Relaxed structures: LiHS

One point defect at a time was put into LiHS: H vacancy (site 2 of 2); S vacancy (site 2 of 2). The perfect cell has 48 atoms. Its lattice was held, and the atoms relaxed.

LiHS (Pcca), relaxed in PBE (GPAW):
{"group": "Pcca", "cell": {"a": 12.361, "b": 3.94, "c": 7.878}, "sites": [["H", "4c", 0, 0.1248, 0.75], ["H", "4d", 0.25, 0, 0.1843], ["Li", "8f", 0.125, 0.4999, 0.4989], ["S", "4c", 0, 0.469, 0.75], ["S", "4d", 0.25, 0, 0.0122]]}

A neutral H vacancy (site 2 of 2) in LiHS (Pcca), 48-atom cell, spin-polarized, relaxed in PBE (GPAW):
47
Lattice="0 7.8809 0 0 -3.9404 -7.8777 -12.3613 0 0" pbc="T T T"
Li -4.62 -1.957 -7.863
Li -1.563 -1.959 -7.856
Li -4.617 1.959 -7.856
Li -1.56 1.957 -7.863
S -9.271 0 -7.789
S -3.09 0 -7.806
S -9.271 3.94 -7.793
H -9.271 0 -6.433
H -9.271 3.94 -6.436
S -12.353 -2.099 -5.909
S -6.191 -1.851 -5.909
H -6.168 -0.495 -5.906
H -0.012 0.495 -5.906
S -12.351 1.851 -5.909
S -6.189 2.099 -5.909
H -6.187 3.456 -5.915
H -12.355 4.425 -5.915
H -3.09 0 -5.492
H -3.09 3.94 -5.366
S -3.09 0 -4.118
S -3.09 3.94 -4.009
Li -10.82 -1.968 -3.942
Li -10.822 1.973 -3.938
Li -7.722 1.968 -3.942
Li -4.625 1.979 -3.944
Li -1.558 1.976 -3.945
Li -7.72 5.908 -3.938
Li -4.622 5.905 -3.945
Li -1.556 5.902 -3.944
S -9.271 0 -3.832
S -9.271 3.94 -3.832
H -9.271 0 -2.476
H -9.271 3.94 -2.475
H -0.051 -0.493 -1.957
H -6.129 0.493 -1.957
S -6.164 1.849 -1.97
S -0.028 2.104 -1.966
H -0.06 3.46 -1.975
H -6.121 4.421 -1.975
S -6.153 5.777 -1.966
S -0.017 6.032 -1.97
H -3.09 0 -1.471
S -3.09 0 -0.114
Li -10.823 1.974 -0.015
Li -7.723 1.97 -0.015
Li -10.819 5.911 -0.015
Li -7.719 5.907 -0.015

A neutral S vacancy (site 2 of 2) in LiHS (Pcca), 48-atom cell, relaxed in PBE (GPAW):
47
Lattice="0 7.8809 0 0 -3.9404 -7.8777 -12.3613 0 0" pbc="T T T"
S -9.271 0 -7.82
H -3.09 0 -7.812
S -9.271 3.94 -7.821
H -9.271 0 -6.463
H -9.271 3.94 -6.465
S -0.033 -2.06 -5.955
S -6.149 -1.821 -5.953
S -0.032 1.821 -5.953
S -6.148 2.06 -5.955
H -6.091 3.414 -6.01
H -0.089 4.467 -6.01
H -6.211 -0.467 -5.898
H -12.331 0.467 -5.898
H -3.09 0 -5.504
H -3.09 3.94 -5.402
S -3.09 0 -4.139
Li -10.841 -1.97 -3.973
Li -7.701 -1.971 -3.969
Li -4.609 -1.971 -3.97
Li -1.571 -1.971 -3.97
Li -10.841 1.971 -3.969
Li -7.701 1.97 -3.973
Li -4.61 1.971 -3.97
Li -1.571 1.971 -3.97
S -3.09 3.94 -4.046
S -9.271 0 -3.867
S -9.271 3.94 -3.868
H -9.271 0 -2.51
H -9.271 3.94 -2.512
S -6.128 1.883 -1.984
S -0.063 2.129 -1.981
H -12.357 3.482 -2.049
H -6.185 4.399 -2.049
S -6.118 5.751 -1.981
S -0.053 5.998 -1.984
H -0.111 -0.529 -1.926
H -6.07 0.529 -1.926
H -3.09 0 -1.479
S -3.09 0 -0.122
Li -10.837 1.974 -0.048
Li -7.708 1.973 -0.04
Li -4.547 2.146 -0.019
Li -1.64 2.156 -0.007
Li -4.54 5.725 -0.007
Li -1.634 5.735 -0.019
Li -10.834 5.908 -0.04
Li -7.705 5.907 -0.048
